Relaxed structures: SnGe

Biaxial strain was applied to SnGe in the (0001) plane. Positive strain is tensile. The atoms and the rest of the lattice relaxed, so that the only stress is the imposed one.

SnGe (P3m1), relaxed in LDA (VASP):
{"group": "P3m1", "cell": {"a": 4.281, "c": 14.211}, "sites": [["Ge", "1a", 0, 0, 0.2935], ["Ge", "1a", 0, 0, 0.4678], ["Ge", "1a", 0, 0, 0.9695], ["Ge", "1c", "2/3", "1/3", 0.5175], ["Sn", "1a", 0, 0, 0.7849], ["Sn", "1c", "2/3", "1/3", 0.0326], ["Sn", "1c", "2/3", "1/3", 0.231], ["Sn", "1c", "2/3", "1/3", 0.7032]]}

SnGe (P3m1), -2% biaxial strain in the (0001) plane, relaxed in r2SCAN (VASP):
{"group": "P3m1", "cell": {"a": 4.23, "c": 14.429}, "sites": [["Ge", "1a", 0, 0, 0.2948], ["Ge", "1a", 0, 0, 0.4669], ["Ge", "1a", 0, 0, 0.9684], ["Ge", "1c", "2/3", "1/3", 0.5184], ["Sn", "1a", 0, 0, 0.7858], ["Sn", "1c", "2/3", "1/3", 0.0332], ["Sn", "1c", "2/3", "1/3", 0.2302], ["Sn", "1c", "2/3", "1/3", 0.7022]]}

SnGe (P3m1), -2% biaxial strain in the (0001) plane, relaxed in PBEsol (GPAW):
{"group": "P3m1", "cell": {"a": 4.217, "c": 14.418}, "sites": [["Ge", "1a", 0, 0, 0.2949], ["Ge", "1a", 0, 0, 0.467], ["Ge", "1a", 0, 0, 0.969], ["Ge", "1c", "2/3", "1/3", 0.5171], ["Sn", "1a", 0, 0, 0.7869], ["Sn", "1c", "2/3", "1/3", 0.0344], ["Sn", "1c", "2/3", "1/3", 0.2302], ["Sn", "1c", "2/3", "1/3", 0.7005]]}

SnGe (P3m1), -2% biaxial strain in the (0001) plane, relaxed in LDA (VASP):
{"group": "P3m1", "cell": {"a": 4.195, "c": 14.372}, "sites": [["Ge", "1a", 0, 0, 0.2952], ["Ge", "1a", 0, 0, 0.4669], ["Ge", "1a", 0, 0, 0.9689], ["Ge", "1c", "2/3", "1/3", 0.5169], ["Sn", "1a", 0, 0, 0.7871], ["Sn", "1c", "2/3", "1/3", 0.0346], ["Sn", "1c", "2/3", "1/3", 0.2302], ["Sn", "1c", "2/3", "1/3", 0.7002]]}

SnGe (P3m1), -1% biaxial strain in the (0001) plane, relaxed in r2SCAN (VASP):
{"group": "P3m1", "cell": {"a": 4.273, "c": 14.374}, "sites": [["Ge", "1a", 0, 0, 0.2942], ["Ge", "1a", 0, 0, 0.4672], ["Ge", "1a", 0, 0, 0.9688], ["Ge", "1c", "2/3", "1/3", 0.5184], ["Sn", "1a", 0, 0, 0.7851], ["Sn", "1c", "2/3", "1/3", 0.0325], ["Sn", "1c", "2/3", "1/3", 0.2306], ["Sn", "1c", "2/3", "1/3", 0.7031]]}

SnGe (P3m1), -1% biaxial strain in the (0001) plane, relaxed in PBEsol (GPAW):
{"group": "P3m1", "cell": {"a": 4.26, "c": 14.334}, "sites": [["Ge", "1a", 0, 0, 0.2941], ["Ge", "1a", 0, 0, 0.4675], ["Ge", "1a", 0, 0, 0.9692], ["Ge", "1c", "2/3", "1/3", 0.5174], ["Sn", "1a", 0, 0, 0.7858], ["Sn", "1c", "2/3", "1/3", 0.0333], ["Sn", "1c", "2/3", "1/3", 0.2306], ["Sn", "1c", "2/3", "1/3", 0.702]]}

SnGe (P3m1), -1% biaxial strain in the (0001) plane, relaxed in LDA (VASP):
{"group": "P3m1", "cell": {"a": 4.238, "c": 14.296}, "sites": [["Ge", "1a", 0, 0, 0.2945], ["Ge", "1a", 0, 0, 0.4674], ["Ge", "1a", 0, 0, 0.9693], ["Ge", "1c", "2/3", "1/3", 0.5168], ["Sn", "1a", 0, 0, 0.7862], ["Sn", "1c", "2/3", "1/3", 0.0338], ["Sn", "1c", "2/3", "1/3", 0.2307], ["Sn", "1c", "2/3", "1/3", 0.7012]]}

SnGe (P3m1), +1% biaxial strain in the (0001) plane, relaxed in r2SCAN (VASP):
{"group": "P3m1", "cell": {"a": 4.36, "c": 14.272}, "sites": [["Ge", "1a", 0, 0, 0.2929], ["Ge", "1a", 0, 0, 0.4676], ["Ge", "1a", 0, 0, 0.9695], ["Ge", "1c", "2/3", "1/3", 0.5185], ["Sn", "1a", 0, 0, 0.7838], ["Sn", "1c", "2/3", "1/3", 0.0313], ["Sn", "1c", "2/3", "1/3", 0.2314], ["Sn", "1c", "2/3", "1/3", 0.705]]}

SnGe (P3m1), +1% biaxial strain in the (0001) plane, relaxed in PBEsol (GPAW):
{"group": "P3m1", "cell": {"a": 4.346, "c": 14.192}, "sites": [["Ge", "1a", 0, 0, 0.2921], ["Ge", "1a", 0, 0, 0.4679], ["Ge", "1a", 0, 0, 0.9701], ["Ge", "1c", "2/3", "1/3", 0.5183], ["Sn", "1a", 0, 0, 0.7839], ["Sn", "1c", "2/3", "1/3", 0.0313], ["Sn", "1c", "2/3", "1/3", 0.2311], ["Sn", "1c", "2/3", "1/3", 0.7052]]}

SnGe (P3m1), +1% biaxial strain in the (0001) plane, relaxed in LDA (VASP):
{"group": "P3m1", "cell": {"a": 4.323, "c": 14.142}, "sites": [["Ge", "1a", 0, 0, 0.2925], ["Ge", "1a", 0, 0, 0.468], ["Ge", "1a", 0, 0, 0.97], ["Ge", "1c", "2/3", "1/3", 0.5179], ["Sn", "1a", 0, 0, 0.784], ["Sn", "1c", "2/3", "1/3", 0.0316], ["Sn", "1c", "2/3", "1/3", 0.2313], ["Sn", "1c", "2/3", "1/3", 0.7048]]}

SnGe (P3m1), +2% biaxial strain in the (0001) plane, relaxed in r2SCAN (VASP):
{"group": "P3m1", "cell": {"a": 4.403, "c": 14.219}, "sites": [["Ge", "1a", 0, 0, 0.292], ["Ge", "1a", 0, 0, 0.4677], ["Ge", "1a", 0, 0, 0.9703], ["Ge", "1c", "2/3", "1/3", 0.5186], ["Sn", "1a", 0, 0, 0.7835], ["Sn", "1c", "2/3", "1/3", 0.0304], ["Sn", "1c", "2/3", "1/3", 0.2315], ["Sn", "1c", "2/3", "1/3", 0.706]]}

SnGe (P3m1), +2% biaxial strain in the (0001) plane, relaxed in PBEsol (GPAW):
{"group": "P3m1", "cell": {"a": 4.389, "c": 14.125}, "sites": [["Ge", "1a", 0, 0, 0.2912], ["Ge", "1a", 0, 0, 0.4682], ["Ge", "1a", 0, 0, 0.971], ["Ge", "1c", "2/3", "1/3", 0.5181], ["Sn", "1a", 0, 0, 0.7835], ["Sn", "1c", "2/3", "1/3", 0.0303], ["Sn", "1c", "2/3", "1/3", 0.2314], ["Sn", "1c", "2/3", "1/3", 0.7063]]}

SnGe (P3m1), +2% biaxial strain in the (0001) plane, relaxed in LDA (VASP):
{"group": "P3m1", "cell": {"a": 4.366, "c": 14.071}, "sites": [["Ge", "1a", 0, 0, 0.2914], ["Ge", "1a", 0, 0, 0.4681], ["Ge", "1a", 0, 0, 0.971], ["Ge", "1c", "2/3", "1/3", 0.518], ["Sn", "1a", 0, 0, 0.7836], ["Sn", "1c", "2/3", "1/3", 0.0304], ["Sn", "1c", "2/3", "1/3", 0.2314], ["Sn", "1c", "2/3", "1/3", 0.7061]]}

SnGe (P3m1), +2% biaxial strain in the (0001) plane, other dimensions held, relaxed in r2SCAN (VASP):
{"group": "P3m1", "cell": {"a": 4.403, "c": 14.329}, "sites": [["Ge", "1a", 0, 0, 0.2924], ["Ge", "1a", 0, 0, 0.4675], ["Ge", "1a", 0, 0, 0.9699], ["Ge", "1c", "2/3", "1/3", 0.5188], ["Sn", "1a", 0, 0, 0.7837], ["Sn", "1c", "2/3", "1/3", 0.0307], ["Sn", "1c", "2/3", "1/3", 0.2313], ["Sn", "1c", "2/3", "1/3", 0.7057]]}

SnGe (P3m1), +2% biaxial strain in the (0001) plane, other dimensions held, relaxed in PBEsol (GPAW):
{"group": "P3m1", "cell": {"a": 4.389, "c": 14.261}, "sites": [["Ge", "1a", 0, 0, 0.2918], ["Ge", "1a", 0, 0, 0.4678], ["Ge", "1a", 0, 0, 0.9704], ["Ge", "1c", "2/3", "1/3", 0.5185], ["Sn", "1a", 0, 0, 0.7837], ["Sn", "1c", "2/3", "1/3", 0.0307], ["Sn", "1c", "2/3", "1/3", 0.2312], ["Sn", "1c", "2/3", "1/3", 0.7059]]}

SnGe (P3m1), +2% biaxial strain in the (0001) plane, other dimensions held, relaxed in LDA (VASP):
{"group": "P3m1", "cell": {"a": 4.366, "c": 14.206}, "sites": [["Ge", "1a", 0, 0, 0.2919], ["Ge", "1a", 0, 0, 0.4678], ["Ge", "1a", 0, 0, 0.9704], ["Ge", "1c", "2/3", "1/3", 0.5184], ["Sn", "1a", 0, 0, 0.7838], ["Sn", "1c", "2/3", "1/3", 0.0308], ["Sn", "1c", "2/3", "1/3", 0.2312], ["Sn", "1c", "2/3", "1/3", 0.7057]]}
